Relaxed structures: Sn3Si4C3Ge4

In Sn3Si4C3Ge4, every Sn atom was replaced by Zr, Hf or Pb. Each began in the structure of Sn3Si4C3Ge4, and the atoms and the lattice relaxed within its symmetry.

Sn3Si4C3Ge4 (R3m), unstable to distortion according to a learned potential, relaxed in r2SCAN+rVV10:
{"group": "R3m", "cell": {"a": 3.299, "c": 81.515}, "sites": [["C", "3a", 0, 0, 0.17], ["C", "3a", 0, 0, 0.3226], ["C", "3a", 0, 0, 0.4738], ["Ge", "3a", 0, 0, 0.0255], ["Ge", "3a", 0, 0, 0.6156], ["Ge", "3a", 0, 0, 0.7383], ["Ge", "3a", 0, 0, 0.8806], ["Si", "3a", 0, 0, 0.1472], ["Si", "3a", 0, 0, 0.2992], ["Si", "3a", 0, 0, 0.7085], ["Si", "3a", 0, 0, 0.9961], ["Sn", "3a", 0, 0, 0.4463], ["Sn", "3a", 0, 0, 0.579], ["Sn", "3a", 0, 0, 0.8475]]}

Sn3Si4C3Ge4 (R3m), unstable to distortion according to a learned potential, relaxed in rVV10:
{"group": "R3m", "cell": {"a": 3.357, "c": 82.907}, "sites": [["C", "3a", 0, 0, 0.1692], ["C", "3a", 0, 0, 0.3231], ["C", "3a", 0, 0, 0.4733], ["Ge", "3a", 0, 0, 0.026], ["Ge", "3a", 0, 0, 0.6161], ["Ge", "3a", 0, 0, 0.7389], ["Ge", "3a", 0, 0, 0.88], ["Si", "3a", 0, 0, 0.1465], ["Si", "3a", 0, 0, 0.2998], ["Si", "3a", 0, 0, 0.709], ["Si", "3a", 0, 0, 0.9967], ["Sn", "3a", 0, 0, 0.4456], ["Sn", "3a", 0, 0, 0.5792], ["Sn", "3a", 0, 0, 0.8467]]}

Zr3Si4C3Ge4 (R3m), unstable to distortion according to a learned potential, relaxed in rVV10:
{"group": "R3m", "cell": {"a": 3.339, "c": 76.962}, "sites": [["C", "3a", 0, 0, 0.1672], ["C", "3a", 0, 0, 0.3247], ["C", "3a", 0, 0, 0.4687], ["Ge", "3a", 0, 0, 0.0302], ["Ge", "3a", 0, 0, 0.6138], ["Ge", "3a", 0, 0, 0.745], ["Ge", "3a", 0, 0, 0.882], ["Si", "3a", 0, 0, 0.1421], ["Si", "3a", 0, 0, 0.2996], ["Si", "3a", 0, 0, 0.7139], ["Si", "3a", 0, 0, 0.9986], ["Zr", "3a", 0, 0, 0.4401], ["Zr", "3a", 0, 0, 0.5782], ["Zr", "3a", 0, 0, 0.846]]}

Hf3Si4C3Ge4 (R3m), unstable to distortion according to a learned potential, relaxed in rVV10:
{"group": "R3m", "cell": {"a": 3.317, "c": 76.801}, "sites": [["C", "3a", 0, 0, 0.5313], ["C", "3a", 0, 0, 0.6754], ["C", "3a", 0, 0, 0.8325], ["Ge", "3a", 0, 0, 0.1183], ["Ge", "3a", 0, 0, 0.2546], ["Ge", "3a", 0, 0, 0.3869], ["Ge", "3a", 0, 0, 0.9698], ["Hf", "3a", 0, 0, 0.1539], ["Hf", "3a", 0, 0, 0.4223], ["Hf", "3a", 0, 0, 0.5596], ["Si", "3a", 0, 0, 0.0015], ["Si", "3a", 0, 0, 0.2858], ["Si", "3a", 0, 0, 0.7006], ["Si", "3a", 0, 0, 0.8575]]}

Pb3Si4C3Ge4 (R3m), unstable to distortion according to a learned potential, relaxed in rVV10:
{"group": "R3m", "cell": {"a": 3.398, "c": 84.212}, "sites": [["C", "3a", 0, 0, 0.5272], ["C", "3a", 0, 0, 0.6768], ["C", "3a", 0, 0, 0.8322], ["Ge", "3a", 0, 0, 0.1185], ["Ge", "3a", 0, 0, 0.2627], ["Ge", "3a", 0, 0, 0.3822], ["Ge", "3a", 0, 0, 0.9745], ["Pb", "3a", 0, 0, 0.1523], ["Pb", "3a", 0, 0, 0.4176], ["Pb", "3a", 0, 0, 0.5563], ["Si", "3a", 0, 0, 0.0034], ["Si", "3a", 0, 0, 0.2921], ["Si", "3a", 0, 0, 0.6997], ["Si", "3a", 0, 0, 0.8545]]}

Pb3Si4C3Ge4 (R3m), held on the lattice of Sn3Si4C3Ge4, relaxed in r2SCAN+rVV10:
{"group": "R3m", "cell": {"a": 3.299, "c": 81.51}, "sites": [["C", "3a", 0, 0, 0.5276], ["C", "3a", 0, 0, 0.6767], ["C", "3a", 0, 0, 0.832], ["Ge", "3a", 0, 0, 0.1185], ["Ge", "3a", 0, 0, 0.2618], ["Ge", "3a", 0, 0, 0.3828], ["Ge", "3a", 0, 0, 0.9742], ["Pb", "3a", 0, 0, 0.152], ["Pb", "3a", 0, 0, 0.4181], ["Pb", "3a", 0, 0, 0.5568], ["Si", "3a", 0, 0, 0.0033], ["Si", "3a", 0, 0, 0.2913], ["Si", "3a", 0, 0, 0.7001], ["Si", "3a", 0, 0, 0.8547]]}

Pb3Si4C3Ge4 (R3m), held on the lattice of Sn3Si4C3Ge4, relaxed in rVV10:
{"group": "R3m", "cell": {"a": 3.356, "c": 82.923}, "sites": [["C", "3a", 0, 0, 0.1674], ["C", "3a", 0, 0, 0.3235], ["C", "3a", 0, 0, 0.4721], ["Ge", "3a", 0, 0, 0.026], ["Ge", "3a", 0, 0, 0.6174], ["Ge", "3a", 0, 0, 0.7386], ["Ge", "3a", 0, 0, 0.8815], ["Pb", "3a", 0, 0, 0.4428], ["Pb", "3a", 0, 0, 0.5819], ["Pb", "3a", 0, 0, 0.8477], ["Si", "3a", 0, 0, 0.1449], ["Si", "3a", 0, 0, 0.3003], ["Si", "3a", 0, 0, 0.7089], ["Si", "3a", 0, 0, 0.9969]]}
